Cs3RbK2Au3Cl3 (Cm)

This crystal was modelled from CsRbAuCl (R3m) by replacing 66.7% of the Rb by K in an ordered pattern.

How was it computed?
The geometry is from r2SCAN (our DFT code, 500 eV cutoff) under symmetry constraints. Single-point runs followed with the hybrid DD-r2SCANH (VASP). Values from PBEsol (our DFT code) and SCAN+rVV10 (VASP) follow a separate relaxation.

Computing times, on virtual CPUs of a shared AMD EPYC server
Method | k-points | One run
r2SCAN (our DFT code) | 3×3×3 | 1.7 min on 1 CPU
PBEsol (our DFT code) | 3×3×3 | 56 s on 1 CPU
SCAN+rVV10 (VASP) | 3×3×3 | not given
DD-r2SCANH (VASP) | 2×2×2 | not given
HSE06 (VASP) | 2×2×2 | not given
One run is the wall time to compute the 12-atom cell from scratch, at fixed geometry with those k-points, plus any analysis of its bands, orbitals and charges, which differs between methods. One run of DD-r2SCANH (VASP) leaves out the run for its permittivity.

SCAN+rVV10 is the meta-GGA SCAN with nonlocal correlation for dispersion forces. SCAN+rVV10 typically makes a semiconductor's gap 0.8 eV too narrow. DD-r2SCANH is a dielectric-dependent global hybrid on r2SCAN, whose share of exact exchange is 1/ε∞. By the cell's electronic permittivity in r2SCAN, 1/ε∞ is 33.3%.

Where are the atoms?
data_Cs3RbK2Au3Cl3
_symmetry_space_group_name_H-M 'Cm'
_symmetry_Int_Tables_number 8
_cell_length_a 8.301
_cell_length_b 14.375
_cell_length_c 8.555
_cell_angle_alpha 90
_cell_angle_beta 108.88
_cell_angle_gamma 90
loop_
_atom_site_label
_atom_site_fract_x
_atom_site_fract_y
_atom_site_fract_z
Cl1 0.2382 0 0.7386
Cl2 0.251 0.3293 0.7411
Rb1 0.5088 0 0.5262
K1 0.0104 0.1672 0.5314
Cs1 0.0005 0 0.0019
Cs2 0.0007 0.3357 0.0021
Au1 0.256 0.171 0.2815
Au2 0.7704 0 0.2841

What is known of its stability?
At 0 K, r2SCAN finds no imaginary vibration at the zone centre.

What does the calculation predict?
Property | r2SCAN | PBEsol | SCAN+rVV10 | DD-r2SCANH
Band gap (eV) | 3.10 | 2.75 | 3.26 | 4.50
Formation energy (eV/atom) | −1.245 | −1.030 | −1.269 | n/a
Volume per atom (Å³) | 40.25 | 38.60 | 38.62 | n/a
Mean static permittivity | 5.8 | 6.4 | n/a | n/a
Bulk modulus (GPa) | n/a | 13 | n/a | n/a
Harmonic-mean electron mass (m_e) | 0.455 | 0.427 | 0.448 | n/a
Long-wavelength refractive index | 1.73 | 1.79 | n/a | n/a

In r2SCAN the gap is direct in this ordered cell.